Nb6CoRh (P-4m2)

Nb6CoRh was built from Nb3Rh (Pm-3n) by making a 2 + 2 superlattice of Rh and Co (001) planes.

Method
We optimised the atoms and lattice with plane-wave r2SCAN in our DFT code, keeping the symmetry. For comparison we relaxed it with the hybrid HSE06 (our DFT code), PBEsol (our DFT code) and the machine-learned potential SevenNet-0.

Computing times, on virtual CPUs of a shared AMD EPYC server
Method | k-points | One run
r2SCAN (our DFT code) | 6×6×3 | 93 s on 1 CPU
PBEsol (our DFT code) | 6×6×3 | 93 s on 1 CPU
r2SCAN-L (VASP) | 6×6×3 | not given
r2SCAN+rVV10 (our DFT code) | 6×6×3 | 85 s on 1 CPU
HSE06 (our DFT code) | 6×6×3 | 95 s on 8 CPUs
SevenNet-0 | n/a | under 1 s on 1 CPU
One run is the wall time to compute the 16-atom cell from scratch, at fixed geometry with those k-points, plus any analysis of its bands, orbitals and charges, which differs between methods.

The properties listed below are for a state with no moment on Co. HSE06 tends to make a metal's bands too wide and its moments too large, so a GGA is often nearer to measurement. The density of states is a broadened average over interpolated bands, and can be 20% or more from the value at the Fermi level itself.

Structure
The crystal is tetragonal (P-4m2). Its primitive cell in POSCAR format:
Nb6CoRh
1.0
5.1048 0 0
0 5.1048 0
0 0 10.2051
Nb Co Rh
12 2 2
Direct
0.7495 0 0.2467
0.7507 0 0.7536
0.2505 0 0.2467
0.2493 0 0.7536
0.5 0.2495 0.0033
0.5 0.2507 0.4964
0.5 0.7505 0.0033
0.5 0.7493 0.4964
0 0.5 0.3733
0 0.5 0.8767
0 0.5 0.125
0 0.5 0.625
0 0 0.0001
0.5 0.5 0.2499
0 0 0.5
0.5 0.5 0.75

Properties
Method | Formation energy (eV/atom) | Volume per atom (Å³) | Bulk modulus (GPa) | Density of states within 0.4 eV of E_F (states/eV per atom)
r2SCAN | −0.165 | 16.62 | n/a | 0.86
HSE06 | −0.138 | 16.39 | n/a | 0.57
PBEsol | −0.175 | 16.25 | n/a | 0.96
SevenNet-0 | −0.144 | 16.95 | 201 | n/a

It has no band gap in r2SCAN, and the states at the Fermi level are mainly Nb d and Co d. It has none in HSE06 either.

Stability
At 0 K, SevenNet-0 finds no imaginary vibration in a supercell of 64 atoms.